Relaxed structures: In4PN2Sb

In In4PN2Sb, every In atom was replaced by Al or Ga. Each began in the structure of In4PN2Sb, and the atoms and the lattice relaxed within its symmetry.

In4PN2Sb (Pm), relaxed in vdW-DF3-opt1 (Quantum ESPRESSO):
{"group": "Pm", "cell": {"a": 5.526, "b": 3.828, "c": 8.143, "beta": 90.45}, "sites": [["In", "1a", 0.1463, 0, 0.5336], ["In", "1a", 0.2967, 0, 0.9712], ["In", "1b", 0.7188, 0.5, 0.2007], ["In", "1b", 0.7987, 0.5, 0.7965], ["N", "1a", 0.0062, 0, 0.7844], ["N", "1b", 0.5065, 0.5, 0.9758], ["P", "1a", 0.0141, 0, 0.2275], ["Sb", "1b", 0.5125, 0.5, 0.5103]]}

In4PN2Sb (Pm), relaxed in LDA (VASP):
{"group": "Pm", "cell": {"a": 5.455, "b": 3.783, "c": 8.064, "beta": 90.43}, "sites": [["In", "1a", 0.1454, 0, 0.5335], ["In", "1a", 0.2964, 0, 0.9716], ["In", "1b", 0.719, 0.5, 0.2005], ["In", "1b", 0.7986, 0.5, 0.7963], ["N", "1a", 0.0061, 0, 0.7847], ["N", "1b", 0.5061, 0.5, 0.9758], ["P", "1a", 0.0151, 0, 0.2275], ["Sb", "1b", 0.5133, 0.5, 0.5102]]}

In4PN2Sb (Pm), relaxed in r2SCAN+SOC (our DFT code):
{"group": "Pm", "cell": {"a": 5.53, "b": 3.858, "c": 8.122, "beta": 90.38}, "sites": [["In", "1a", 0.1502, 0, 0.5331], ["In", "1a", 0.2968, 0, 0.9712], ["In", "1b", 0.7195, 0.5, 0.2015], ["In", "1b", 0.7995, 0.5, 0.796], ["N", "1a", 0.006, 0, 0.7835], ["N", "1b", 0.5067, 0.5, 0.9763], ["P", "1a", 0.0114, 0, 0.2274], ["Sb", "1b", 0.5099, 0.5, 0.5109]]}

In4PN2Sb (Pm), relaxed in HISS (our DFT code):
{"group": "Pm", "cell": {"a": 5.403, "b": 3.889, "c": 8.024, "beta": 90.31}, "sites": [["In", "1a", 0.1588, 0, 0.5333], ["In", "1a", 0.2968, 0, 0.9718], ["In", "1b", 0.7196, 0.5, 0.2031], ["In", "1b", 0.7988, 0.5, 0.7932], ["N", "1a", 0.0047, 0, 0.7827], ["N", "1b", 0.5061, 0.5, 0.977], ["P", "1a", 0.0088, 0, 0.228], ["Sb", "1b", 0.5063, 0.5, 0.511]]}

In4PN2Sb (Pm), relaxed in HSE06 (our DFT code):
{"group": "Pm", "cell": {"a": 5.538, "b": 3.802, "c": 8.156, "beta": 90.44}, "sites": [["In", "1a", 0.1438, 0, 0.5332], ["In", "1a", 0.2956, 0, 0.9707], ["In", "1b", 0.7194, 0.5, 0.2008], ["In", "1b", 0.7984, 0.5, 0.7974], ["N", "1a", 0.007, 0, 0.784], ["N", "1b", 0.5081, 0.5, 0.9767], ["P", "1a", 0.0144, 0, 0.2266], ["Sb", "1b", 0.5134, 0.5, 0.5106]]}

Al4PN2Sb (Pm), relaxed in r2SCAN (our DFT code):
{"group": "Pm", "cell": {"a": 4.83, "b": 3.315, "c": 7.762, "beta": 90.82}, "sites": [["Al", "1a", 0.0749, 0, 0.543], ["Al", "1a", 0.3021, 0, 0.9642], ["Al", "1b", 0.7151, 0.5, 0.1862], ["Al", "1b", 0.8079, 0.5, 0.8097], ["N", "1a", 0.0135, 0, 0.7936], ["N", "1b", 0.5172, 0.5, 0.9721], ["P", "1a", 0.038, 0, 0.2213], ["Sb", "1b", 0.5313, 0.5, 0.5099]]}

Al4PN2Sb (Pm), relaxed in PBEsol (our DFT code):
{"group": "Pm", "cell": {"a": 4.801, "b": 3.304, "c": 7.776, "beta": 91.0}, "sites": [["Al", "1a", 0.0678, 0, 0.5415], ["Al", "1a", 0.3035, 0, 0.9636], ["Al", "1b", 0.7133, 0.5, 0.1873], ["Al", "1b", 0.8091, 0.5, 0.811], ["N", "1a", 0.0146, 0, 0.7926], ["N", "1b", 0.5173, 0.5, 0.9718], ["P", "1a", 0.0437, 0, 0.2224], ["Sb", "1b", 0.5306, 0.5, 0.5099]]}

Al4PN2Sb (Pm), relaxed in vdW-DF3-opt1 (Quantum ESPRESSO):
{"group": "Pm", "cell": {"a": 4.831, "b": 3.319, "c": 7.776, "beta": 90.91}, "sites": [["Al", "1a", 0.075, 0, 0.5416], ["Al", "1a", 0.3022, 0, 0.964], ["Al", "1b", 0.7139, 0.5, 0.1873], ["Al", "1b", 0.8076, 0.5, 0.8103], ["N", "1a", 0.0136, 0, 0.7929], ["N", "1b", 0.5164, 0.5, 0.972], ["P", "1a", 0.0401, 0, 0.2216], ["Sb", "1b", 0.5312, 0.5, 0.5102]]}

Al4PN2Sb (Pm), relaxed in LDA (VASP):
{"group": "Pm", "cell": {"a": 4.772, "b": 3.287, "c": 7.738, "beta": 90.97}, "sites": [["Al", "1a", 0.0689, 0, 0.5417], ["Al", "1a", 0.3034, 0, 0.9635], ["Al", "1b", 0.7126, 0.5, 0.1871], ["Al", "1b", 0.8092, 0.5, 0.8112], ["N", "1a", 0.0145, 0, 0.7925], ["N", "1b", 0.517, 0.5, 0.9717], ["P", "1a", 0.0434, 0, 0.2223], ["Sb", "1b", 0.531, 0.5, 0.5101]]}

Al4PN2Sb (Pm), relaxed in HSE06 (our DFT code):
{"group": "Pm", "cell": {"a": 4.773, "b": 3.422, "c": 7.622, "beta": 90.58}, "sites": [["Al", "1a", 0.1029, 0, 0.5446], ["Al", "1a", 0.3043, 0, 0.9641], ["Al", "1b", 0.711, 0.5, 0.188], ["Al", "1b", 0.8095, 0.5, 0.8063], ["N", "1a", 0.0098, 0, 0.7924], ["N", "1b", 0.5131, 0.5, 0.9708], ["P", "1a", 0.0279, 0, 0.2242], ["Sb", "1b", 0.5215, 0.5, 0.5097]]}

Ga4PN2Sb (Pm), relaxed in PBEsol (our DFT code) (doubtful: it relaxed to a cell whose proportions differ from the given one's by over 8%):
{"group": "Pm", "cell": {"a": 4.969, "b": 3.367, "c": 7.813, "beta": 90.93}, "sites": [["Ga", "1a", 0.0991, 0, 0.5381], ["Ga", "1a", 0.2938, 0, 0.9707], ["Ga", "1b", 0.7238, 0.5, 0.1894], ["Ga", "1b", 0.7957, 0.5, 0.8048], ["N", "1a", 0.0104, 0, 0.7925], ["N", "1b", 0.5124, 0.5, 0.9757], ["P", "1a", 0.0331, 0, 0.2227], ["Sb", "1b", 0.5317, 0.5, 0.506]]}

Ga4PN2Sb (Pm), relaxed in vdW-DF3-opt1 (Quantum ESPRESSO):
{"group": "Pm", "cell": {"a": 5.01, "b": 3.519, "c": 7.588, "beta": 90.55}, "sites": [["Ga", "1a", 0.1394, 0, 0.5405], ["Ga", "1a", 0.2949, 0, 0.9722], ["Ga", "1b", 0.7221, 0.5, 0.1921], ["Ga", "1b", 0.7961, 0.5, 0.7975], ["N", "1a", 0.0065, 0, 0.7893], ["N", "1b", 0.5081, 0.5, 0.9744], ["P", "1a", 0.0167, 0, 0.2278], ["Sb", "1b", 0.5162, 0.5, 0.5062]]}

Ga4PN2Sb (Pm), relaxed in LDA (VASP) (doubtful: it relaxed to a cell whose proportions differ from the given one's by over 8%):
{"group": "Pm", "cell": {"a": 4.923, "b": 3.339, "c": 7.752, "beta": 90.9}, "sites": [["Ga", "1a", 0.0996, 0, 0.5379], ["Ga", "1a", 0.2939, 0, 0.9705], ["Ga", "1b", 0.7228, 0.5, 0.1898], ["Ga", "1b", 0.7959, 0.5, 0.8049], ["N", "1a", 0.0106, 0, 0.7923], ["N", "1b", 0.5123, 0.5, 0.9758], ["P", "1a", 0.0333, 0, 0.2225], ["Sb", "1b", 0.5316, 0.5, 0.5064]]}

Ga4PN2Sb (Pm), relaxed in r2SCAN+SOC (our DFT code):
{"group": "Pm", "cell": {"a": 5.021, "b": 3.534, "c": 7.533, "beta": 90.46}, "sites": [["Ga", "1a", 0.1442, 0, 0.5405], ["Ga", "1a", 0.295, 0, 0.9721], ["Ga", "1b", 0.7221, 0.5, 0.1927], ["Ga", "1b", 0.7972, 0.5, 0.7969], ["N", "1a", 0.0068, 0, 0.7884], ["N", "1b", 0.5089, 0.5, 0.9746], ["P", "1a", 0.0131, 0, 0.2278], ["Sb", "1b", 0.5127, 0.5, 0.5071]]}

Ga4PN2Sb (Pm), relaxed in HISS (our DFT code):
{"group": "Pm", "cell": {"a": 4.993, "b": 3.471, "c": 7.524, "beta": 90.49}, "sites": [["Ga", "1a", 0.1386, 0, 0.5401], ["Ga", "1a", 0.2951, 0, 0.9712], ["Ga", "1b", 0.7205, 0.5, 0.1927], ["Ga", "1b", 0.797, 0.5, 0.7984], ["N", "1a", 0.0075, 0, 0.7886], ["N", "1b", 0.51, 0.5, 0.9749], ["P", "1a", 0.0154, 0, 0.2266], ["Sb", "1b", 0.5159, 0.5, 0.5075]]}

Ga4PN2Sb (Pm), relaxed in HSE06 (our DFT code):
{"group": "Pm", "cell": {"a": 5.016, "b": 3.496, "c": 7.588, "beta": 90.52}, "sites": [["Ga", "1a", 0.1369, 0, 0.5405], ["Ga", "1a", 0.2954, 0, 0.971], ["Ga", "1b", 0.7208, 0.5, 0.1922], ["Ga", "1b", 0.7971, 0.5, 0.7987], ["N", "1a", 0.0073, 0, 0.7891], ["N", "1b", 0.5096, 0.5, 0.9746], ["P", "1a", 0.0165, 0, 0.2267], ["Sb", "1b", 0.5165, 0.5, 0.5071]]}
